Cubic SrAg4In from first principles

This crystal was derived from SrPt4In (F-43m) by replacing Pt by Ag.

Our DFT code relaxed the cell in r2SCAN, with our DFT code's soft PAW datasets, plane waves to 500 eV, Gaussian smearing of 0.1 eV. A copy was also relaxed with PBEsol (our DFT code).

Computing times, on virtual CPUs of a shared Intel Xeon server
Method | k-points | One run
r2SCAN (our DFT code) | 8×8×8 | 66 s on 1 CPU
PBEsol (our DFT code) | 8×8×8 | 42 s on 1 CPU
rSCAN (VASP) | 8×8×8 | not given
r2SCAN-L (VASP) | 8×8×8 | not given
HSE06 (our DFT code) | 7×7×7 | 94 s on 6 CPUs
HISS+SOC (our DFT code) | 7×7×7 | 3.9 min on 16 CPUs
One run is the wall time to compute the 6-atom cell from scratch, at fixed geometry with those k-points, plus any analysis of its bands, orbitals and charges, which differs between methods.

The plasma energy is the unscreened one, from the bands' slopes on the Fermi surface, which was sampled on a fine grid of its own, and not on the k-mesh. It is not the plasmon's energy, which is shifted by transitions between bands. Among metals that have been measured, Drude fits to optical data mostly come within 10% of such values for simple and noble metals. They are up to about 40% lower for transition metals and their compounds, and lower still for strongly correlated ones. The resistivity is only the part that phonons cause in a perfect, ordered crystal, by the Boltzmann equation with harmonic phonons and no thermal expansion. In tests, half of 74 compounds measured 1.1 to 2 times r2SCAN's value, or 1.2 to 2.1 times PBEsol's, in part from their defects. A quarter measured more, carbides often several times as much, and a few about a third less than was computed.

The crystal is cubic (F-43m). Its primitive cell in JSON:
{"lattice_angstrom": [[0.0, 4.0064, 4.0064], [4.0064, 0.0, 4.0064], [4.0064, 4.0064, 0.0]], "species": ["Sr", "In", "Ag", "Ag", "Ag", "Ag"], "fractional": [[0.0, 0.0, 0.0], [0.75, 0.75, 0.75], [0.3756, 0.8732, 0.3756], [0.3756, 0.3756, 0.8732], [0.3756, 0.3756, 0.3756], [0.8732, 0.3756, 0.3756]]}

Method | Formation energy (eV/atom) | Volume per atom (Å³) | Resistivity from phonons at 300 K (mean over directions), in μΩ cm | Drude plasma energy (mean over directions), in eV
r2SCAN | −0.223 | 21.44 | 21.6 | 5.09
PBEsol | −0.224 | 20.67 | 19.6 | 5.00

It has no band gap in r2SCAN, and the states at the Fermi level are mainly In p and Ag s. It has none in HSE06 or HISS+SOC either.

At 0 K, r2SCAN finds no imaginary vibration in a supercell of 48 atoms.